Relaxed structures: Co3Si

In Co3Si, one Co atom in 18 was replaced by Mn, Fe or Au. All runs used one cell of 24 atoms, in which the atoms and the lattice relaxed.

Fe substituting for Co in Co3Si (P63/mmc), 1 in 18, spin-polarized, relaxed in PBEsol:
24
Lattice="2.4546 4.2303 -3.9092 2.4546 -4.2303 -3.9092 -4.9078 0 -3.9083" pbc="T T T"
Co -1.232 -0.712 -8.801
Co 1.235 -0.712 -8.789
Fe 0.001 1.375 -8.795
Si -2.455 -1.384 -6.882
Co 0 -1.395 -6.851
Co 1.23 0.729 -6.853
Co -1.228 -3.507 -6.834
Si 2.455 -1.41 -6.841
Co -1.225 0.723 -6.847
Co 3.68 0.729 -6.828
Co -2.453 2.835 -6.83
Si 0.003 2.846 -6.799
Si 0.041 -2.819 -4.894
Co 2.457 -2.84 -4.889
Co -3.677 -0.745 -4.881
Co -1.23 -0.745 -4.891
Co 1.221 -0.708 -4.898
Si -2.454 1.405 -4.886
Co -0.002 1.39 -4.884
Si 2.414 1.411 -4.879
Co 1.234 3.523 -4.874
Co 0 -1.395 -2.932
Co -1.23 0.703 -2.937
Co 1.231 0.703 -2.926
